Magnetic moments of Y2TiCrO7 (Cmc21)

The starting structure is that of La2Ti2O7 (Cmc21), with the Ti on one of its sites replaced by Cr, and La replaced by Y.

Method
VASP relaxed the atoms and the lattice in PBE+U, with PBE PAW potentials (O, Ti_pv, Cr_pv, Y_sv), a 520 eV cutoff, Gaussian smearing of 0.05 eV, U = 3.7 eV on Cr d and 6×4×6 k-points along the computed cell's own vectors. r2SCAN was run once at that geometry, with no U, from the same starting spins. Its potential for Cr has the 3p shell in the core. The spins are collinear and spin–orbit coupling is left out, so no moment has an orbital part. An atom's moment is the part within a sphere round it, so the atoms' moments needn't add up to the cell's. In a test, such moments on V to Ni lay typically 0.2 to 0.4 μB from measured ordered moments. In a test, a search of spin orders like the one below ended with antiparallel spins for three in four known antiferromagnets, and with parallel ones for seven in eight ferromagnets.

Computing times, on virtual CPUs of a shared Intel Xeon server
Method | k-points | Work | Runs | Total CPU time
PBE+U (VASP) | 6×4×6 | 1 cell of 22 atoms, relaxed | 8 | 7.9 h
r2SCAN (VASP) | 6×4×6 | 1 cell of 22 atoms, fixed geometry | 1 | 3.1 h
A total includes any relaxation, mostly from another method's geometry, and further runs for band edges, spin states, other properties or references, whose cells and meshes can differ.

A machine-learned potential finds that the relaxed structure, once disturbed, distorts and gains about 38 meV per atom or more. The PBE+U formation energy is against the pure elements, each relaxed by the same method but with no U on Cr. It includes the fitted corrections of Wang et al. (2021) that the Materials Project uses: −0.687 eV for each O and −1.999 eV for each Cr. In a test on known compounds, such values lay typically 0.05 eV per atom from measured enthalpies, and over 0.18 in one case of ten. It doesn't show whether the crystal is stable against other compounds.

Structure
The crystal is orthorhombic (Cmc21). Its 22-atom cell in POSCAR format:
Y2TiCrO7
1.0
3.7731 0 0
0 0 5.4797
1.8866 -12.6878 0
O Ti Cr Y
14 2 2 4
Direct
0.221 0.4279 0.5579
0.779 0.9279 0.4421
0.1176 0.5776 0.7648
0.8824 0.0776 0.2352
0.6498 0.281 0.7004
0.3502 0.781 0.2996
0.5435 0.7747 0.9129
0.4565 0.2747 0.0871
0.0164 0.4322 0.9672
0.9836 0.9322 0.0328
0.9098 0.5616 0.1804
0.0902 0.0616 0.8196
0.798 0.4399 0.4039
0.202 0.9399 0.5961
0.1593 0.2094 0.6814
0.8407 0.7094 0.3186
0.0581 0.7331 0.8839
0.9419 0.2331 0.1161
0.7112 0.6536 0.5775
0.2888 0.1536 0.4225
0.5493 0.2134 0.9013
0.4507 0.7134 0.0987

Spin moments in μB, in the same order of atoms:
PBE+U: 0.00 0.00 −0.14 0.14 −0.02 0.02 −0.03 0.03 0.02 −0.02 −0.01 0.01 0.00 0.00 0.01 −0.01 2.13 −2.13 0.00 0.00 0.01 −0.01
r2SCAN: 0.00 0.00 0.14 −0.14 0.02 −0.02 0.01 −0.01 −0.04 0.04 0.02 −0.02 0.00 0.00 −0.02 0.02 −2.05 2.05 0.00 0.00 −0.01 0.01

Results
Property | Method and value
Net spin moment of the 22-atom cell | PBE+U gives 0.00 μB, r2SCAN gives 0.01 μB
Formation energy | PBE+U gives −3.303 eV/atom
Volume | PBE+U gives 11.92 Å³ per atom

In PBE+U the state given has antiparallel spins that cancel, and a gap at the computed k-points. Its spins started with sizes of 4 μB on Cr. The crystal was first relaxed from a start with parallel spins, and one other pattern of signs was then tried at that geometry. That lay 2 meV per atom of Cr below the first state, so it was relaxed in its turn and is the one given. The first had parallel spins, with a net moment of 4.00 μB for this cell. So small a difference leaves the true order open. The relaxation kept the symmetry of the atoms and their starting spins. Any distortions of under 0.02 Å were then averaged out.